Relaxed structures: FePt2Sn4

In FePt2Sn4, one Fe atom in 4 was replaced by Ni or Ru. All runs used one cell of 28 atoms, in which the atoms and the lattice relaxed.

FePt2Sn4 (P-1), spin-polarized, relaxed in r2SCAN:
{"group": "P-1", "cell": {"a": 4.31, "b": 4.329, "c": 9.396, "alpha": 76.79, "beta": 76.76, "gamma": 60.16}, "sites": [["Fe", "1a", 0, 0, 0], ["Pt", "2i", 0.0949, 0.0947, 0.7155], ["Sn", "2i", 0.2006, 0.2023, 0.3967], ["Sn", "2i", 0.3774, 0.3819, 0.8633]]}

FePt2Sn4 (P-1), spin-polarized, relaxed in PBEsol:
{"group": "P-1", "cell": {"a": 4.264, "b": 4.275, "c": 9.356, "alpha": 76.88, "beta": 76.85, "gamma": 60.09}, "sites": [["Fe", "1a", 0, 0, 0], ["Pt", "2i", 0.0938, 0.0934, 0.7191], ["Sn", "2i", 0.2008, 0.202, 0.3965], ["Sn", "2i", 0.3752, 0.3784, 0.8714]]}

FePt2Sn4 (P-1), spin-polarized, relaxed in HSE06:
{"group": "P-1", "cell": {"a": 4.339, "b": 4.363, "c": 9.344, "alpha": 90.13, "beta": 103.37, "gamma": 119.77}, "sites": [["Fe", "1a", 0, 0, 0], ["Pt", "2i", 0.1922, 0.0967, 0.287], ["Sn", "2i", 0.2311, 0.6118, 0.8509], ["Sn", "2i", 0.4029, 0.2026, 0.6041]]}

FePt2Sn4 (P-1), spin-polarized, relaxed in HISS:
{"group": "P-1", "cell": {"a": 4.337, "b": 4.352, "c": 9.31, "alpha": 76.68, "beta": 76.84, "gamma": 60.15}, "sites": [["Fe", "1a", 0, 0, 0], ["Pt", "2i", 0.0982, 0.0982, 0.7111], ["Sn", "2i", 0.1996, 0.2014, 0.3966], ["Sn", "2i", 0.3857, 0.3896, 0.8451]]}

Ni substituting for Fe in FePt2Sn4 (P-1), 1 in 4, spin-polarized, relaxed in r2SCAN:
28
Lattice="-8.5917 0.0037 0.0016 -4.299 7.4815 0.0015 2.1502 -1.2484 -9.068" pbc="T T T"
Sn -4.25 5.02 -7.855
Sn -6.444 1.172 -7.845
Sn -2.148 1.225 -7.828
Sn -8.64 5.021 -7.849
Pt -8.599 2.496 -6.506
Pt -4.29 2.492 -6.509
Pt -6.448 6.24 -6.491
Pt -10.74 6.234 -6.441
Sn -4.288 0.019 -5.454
Sn -0.004 0.01 -5.466
Sn -6.438 3.739 -5.495
Sn -2.154 3.73 -5.459
Sn -8.587 2.507 -3.605
Sn -4.302 2.498 -3.57
Sn -10.736 6.226 -3.598
Sn -6.453 6.217 -3.611
Pt -4.293 -0.003 -2.573
Pt -0.001 0.003 -2.624
Pt -6.451 3.744 -2.556
Pt -2.142 3.741 -2.559
Sn -6.49 1.217 -1.209
Sn -2.101 1.216 -1.215
Sn -8.593 5.012 -1.237
Sn -4.296 5.065 -1.22
Fe -4.296 0.002 0.001
Ni 0 0 0
Fe -6.445 3.743 0.002
Fe -2.15 3.741 0.001

Ni substituting for Fe in FePt2Sn4 (P-1), 1 in 4, spin-polarized, relaxed in PBEsol:
28
Lattice="-8.5106 0.0011 0.0021 -4.2562 7.3866 -0.0002 2.1301 -1.2297 -9.0395" pbc="T T T"
Sn -6.383 1.195 -7.879
Sn -2.126 1.226 -7.889
Sn -8.536 4.939 -7.88
Sn -4.229 4.94 -7.884
Pt -8.515 2.465 -6.507
Pt -4.25 2.464 -6.51
Pt -10.637 6.155 -6.457
Pt -6.383 6.16 -6.504
Sn -0.006 0.008 -5.451
Sn -6.379 3.694 -5.465
Sn -4.246 0.012 -5.445
Sn -2.13 3.685 -5.446
Sn -8.506 2.473 -3.591
Sn -4.258 2.464 -3.572
Sn -6.39 6.146 -3.593
Sn -10.631 6.15 -3.587
Pt 0.001 0.003 -2.581
Pt -4.254 -0.002 -2.533
Pt -6.387 3.694 -2.527
Pt -2.122 3.693 -2.531
Sn -6.408 1.218 -1.154
Sn -2.101 1.219 -1.157
Sn -4.254 4.963 -1.159
Sn -8.511 4.932 -1.148
Fe -4.255 0.001 0.001
Ni 0 0 0
Fe -6.383 3.694 0.001
Fe -2.128 3.693 0

Ni substituting for Fe in FePt2Sn4 (P-1), 1 in 4, spin-polarized, relaxed in HSE06:
28
Lattice="-8.6253 -0.0016 0.0076 -4.3112 7.513 0.0199 2.1641 -1.2715 -9.0342" pbc="T T T"
Sn -6.467 1.139 -7.753
Sn -2.15 1.24 -7.698
Sn -8.697 5.031 -7.73
Sn -4.229 5.036 -7.741
Pt -4.306 2.494 -6.456
Pt -8.627 2.501 -6.445
Pt -10.774 6.25 -6.353
Pt -6.47 6.261 -6.446
Sn -0.007 0.002 -5.456
Sn -6.454 3.75 -5.474
Sn -4.299 0.013 -5.427
Sn -2.165 3.734 -5.423
Sn -8.607 2.506 -3.583
Sn -10.765 6.238 -3.551
Sn -6.473 6.227 -3.579
Sn -4.318 2.49 -3.532
Pt 0.001 -0.01 -2.654
Pt -4.303 -0.021 -2.561
Pt -6.466 3.746 -2.551
Pt -2.146 3.739 -2.561
Sn -6.543 1.204 -1.265
Sn -2.075 1.209 -1.277
Sn -8.622 5 -1.309
Sn -4.306 5.101 -1.254
Fe -4.313 -0.001 0.004
Ni 0 0 0
Fe -6.468 3.756 0.014
Fe -2.156 3.756 0.01

Ni substituting for Fe in FePt2Sn4 (P-1), 1 in 4, spin-polarized, relaxed in HISS:
28
Lattice="-8.5992 -0.0056 0.0149 -4.2947 7.4944 0.032 2.1647 -1.2779 -9" pbc="T T T"
Sn -6.44 1.121 -7.691
Sn -4.198 5.025 -7.665
Sn -2.139 1.232 -7.618
Sn -8.674 5.016 -7.648
Pt -8.594 2.487 -6.395
Pt -4.29 2.484 -6.41
Pt -6.446 6.238 -6.397
Pt -10.733 6.23 -6.289
Sn -4.282 0.009 -5.394
Sn -0.006 -0.003 -5.432
Sn -6.43 3.735 -5.437
Sn -2.154 3.721 -5.389
Sn -8.575 2.49 -3.564
Sn -6.447 6.201 -3.559
Sn -4.3 2.476 -3.516
Sn -10.724 6.214 -3.521
Pt 0.003 -0.019 -2.664
Pt -4.284 -0.027 -2.557
Pt -2.135 3.724 -2.558
Pt -6.439 3.727 -2.544
Sn -6.532 1.186 -1.288
Sn -2.055 1.195 -1.305
Sn -8.59 4.978 -1.335
Sn -4.289 5.09 -1.262
Fe -4.3 -0.003 0.007
Ni 0 0 0
Fe -6.447 3.744 0.023
Fe -2.147 3.747 0.016

Ru substituting for Fe in FePt2Sn4 (P-1), 1 in 4, spin-polarized, relaxed in r2SCAN:
28
Lattice="-8.5642 0.0042 -0.0015 -4.2857 7.4652 -0.0011 2.14 -1.2445 -9.1946" pbc="T T T"
Sn -2.146 1.227 -7.962
Sn -6.426 1.147 -7.929
Sn -8.631 5.014 -7.941
Sn -4.222 5.013 -7.935
Pt -8.573 2.493 -6.632
Pt -4.278 2.482 -6.62
Pt -6.432 6.228 -6.621
Pt -10.699 6.21 -6.416
Sn -6.418 3.733 -5.584
Sn -4.254 0.032 -5.512
Sn -0.026 0.023 -5.54
Sn -2.151 3.692 -5.516
Sn -8.559 2.533 -3.682
Sn -10.684 6.202 -3.657
Sn -6.455 6.193 -3.685
Sn -4.292 2.492 -3.613
Pt -0.011 0.015 -2.782
Pt -4.278 -0.003 -2.577
Pt -6.432 3.742 -2.578
Pt -2.137 3.731 -2.565
Sn -6.488 1.212 -1.262
Sn -2.079 1.211 -1.256
Sn -4.283 5.078 -1.268
Sn -8.564 4.998 -1.235
Fe -4.282 0.002 -0.001
Ru 0 0 0
Fe -6.425 3.735 -0.001
Fe -2.143 3.733 -0.001

Ru substituting for Fe in FePt2Sn4 (P-1), 1 in 4, spin-polarized, relaxed in PBEsol:
28
Lattice="-8.4953 0.0046 0.0006 -4.2516 7.3835 -0.0012 2.1251 -1.2295 -9.1447" pbc="T T T"
Sn -2.124 1.224 -8.003
Sn -8.527 4.938 -7.956
Sn -4.22 4.938 -7.954
Sn -6.375 1.188 -7.946
Pt -8.501 2.468 -6.609
Pt -4.244 2.462 -6.602
Pt -6.376 6.157 -6.606
Pt -10.616 6.149 -6.428
Sn -4.218 0.027 -5.496
Sn -0.026 0.02 -5.505
Sn -6.368 3.695 -5.539
Sn -2.129 3.656 -5.496
Sn -8.493 2.502 -3.649
Sn -4.254 2.464 -3.606
Sn -10.596 6.139 -3.641
Sn -6.404 6.131 -3.649
Pt -0.005 0.01 -2.717
Pt -4.245 0.001 -2.539
Pt -6.378 3.697 -2.543
Pt -2.121 3.69 -2.537
Sn -6.402 1.221 -1.191
Sn -2.095 1.221 -1.189
Sn -4.247 4.97 -1.2
Sn -8.498 4.935 -1.143
Fe -4.248 0.002 0
Ru 0 0 0
Fe -6.373 3.694 0
Fe -2.126 3.692 -0.001

Ru substituting for Fe in FePt2Sn4 (P-1), 1 in 4, spin-polarized, relaxed in HSE06:
28
Lattice="-8.6013 -0.0086 -0.0063 -4.2931 7.479 -0.0079 2.1423 -1.2392 -9.1758" pbc="T T T"
Sn -2.151 1.236 -7.854
Sn -6.45 1.095 -7.828
Sn -8.716 5.048 -7.834
Sn -4.167 5.058 -7.812
Pt -8.607 2.497 -6.621
Pt -4.294 2.491 -6.615
Pt -6.458 6.227 -6.619
Pt -10.727 6.218 -6.336
Sn -0.044 0.029 -5.553
Sn -6.439 3.73 -5.597
Sn -4.263 0.046 -5.496
Sn -2.166 3.689 -5.498
Sn -8.586 2.543 -3.692
Sn -6.489 6.185 -3.694
Sn -4.313 2.501 -3.593
Sn -10.708 6.202 -3.637
Pt -0.025 0.013 -2.854
Pt -4.294 0.004 -2.571
Pt -6.458 3.741 -2.575
Pt -2.145 3.734 -2.569
Sn -6.585 1.173 -1.378
Sn -2.036 1.183 -1.356
Sn -4.302 5.136 -1.362
Sn -8.601 4.995 -1.336
Fe -4.301 -0.004 -0.003
Ru 0 0 0
Fe -6.447 3.735 -0.007
Fe -2.147 3.739 -0.004

Ru substituting for Fe in FePt2Sn4 (P-1), 1 in 4, spin-polarized, relaxed in HISS:
28
Lattice="-8.5781 -0.0002 -0.0135 -4.2889 7.4517 -0.0266 2.1299 -1.2175 -9.1443" pbc="T T T"
Sn -6.435 1.095 -7.766
Sn -2.152 1.247 -7.801
Sn -8.721 5.048 -7.804
Sn -4.15 5.051 -7.769
Pt -8.588 2.504 -6.6
Pt -4.286 2.492 -6.589
Pt -6.451 6.208 -6.612
Pt -10.702 6.207 -6.324
Sn -6.426 3.729 -5.585
Sn -0.047 0.032 -5.54
Sn -4.25 0.056 -5.478
Sn -2.164 3.685 -5.48
Sn -8.573 2.549 -3.704
Sn -6.487 6.178 -3.707
Sn -4.311 2.505 -3.599
Sn -10.69 6.202 -3.644
Pt -0.035 0.027 -2.861
Pt -4.286 0.026 -2.572
Pt -6.451 3.742 -2.596
Pt -2.149 3.73 -2.584
Sn -6.587 1.183 -1.415
Sn -2.016 1.186 -1.38
Sn -8.585 4.987 -1.383
Sn -4.302 5.139 -1.418
Fe -4.289 0 -0.007
Ru 0 0 0
Fe -6.433 3.726 -0.02
Fe -2.144 3.726 -0.013
